Relaxed structures: CoSn2

Films of CoSn2 with (101) faces were cut to different thicknesses. Each has the bulk's composition, and bare surfaces. The in-plane lattice was held at the bulk's, and all atoms relaxed.

The (101) surface of CoSn2 (I4/mcm), 4.2 Å film, relaxed in PBE (VASP):
6
Lattice="5.2785 0.0001 0 -1.4252 5.0824 0 0 0 15.7767" pbc="T T F"
Sn 3.284 3.176 6.484
Co 0.57 3.463 7.003
Sn 0.933 0.836 7.089
Sn 1.918 5.007 8.688
Co 2.281 2.38 8.774
Sn -0.434 2.666 9.292

The (101) surface of CoSn2 (I4/mcm), 6.2 Å film, relaxed in PBE (VASP):
9
Lattice="5.2785 0.0001 0 -1.4252 5.0824 0 0 0 17.856" pbc="T T F"
Sn 3.253 3.028 6.534
Sn 0.82 0.796 7.051
Co 0.56 3.421 7.091
Sn 3.427 0.018 8.467
Co 2.101 2.332 8.928
Sn -0.485 2.984 9.389
Sn 0.968 0.684 10.805
Co 3.565 1.142 10.765
Sn 2.46 3.629 11.322

The (101) surface of CoSn2 (I4/mcm), 8.3 Å film, relaxed in PBE (VASP):
12
Lattice="5.2785 0.0001 0 -1.4252 5.0824 0 0 0 19.9354" pbc="T T F"
Sn 3.266 3.141 6.515
Sn 0.904 0.898 6.994
Co 0.623 3.495 7.062
Sn 3.475 0.083 8.511
Co 2.129 2.398 9.025
Sn -0.513 3.056 9.31
Sn 0.935 0.625 10.626
Co 3.572 1.284 10.91
Sn 2.226 3.599 11.424
Co 5.078 0.186 12.873
Sn -0.481 2.783 12.941
Sn 2.436 0.54 13.421

The (101) surface of CoSn2 (I4/mcm), 10.4 Å film, relaxed in PBE (VASP):
15
Lattice="5.2785 0.0001 0 -1.4252 5.0824 0 0 0 22.0147" pbc="T T F"
Sn 3.244 3.088 6.491
Sn 0.88 0.83 6.997
Co 0.604 3.43 7.042
Sn 3.456 0.043 8.497
Co 2.113 2.336 9.014
Sn -0.553 2.992 9.277
Sn 0.908 0.579 10.65
Co 3.53 1.257 11.007
Sn 2.16 3.631 11.364
Sn -0.401 2.876 12.738
Co 4.952 0.184 13.001
Sn 2.382 0.858 13.517
Sn 2.41 3.672 15.018
Co -0.291 4.108 14.973
Sn 0.092 1.476 15.523
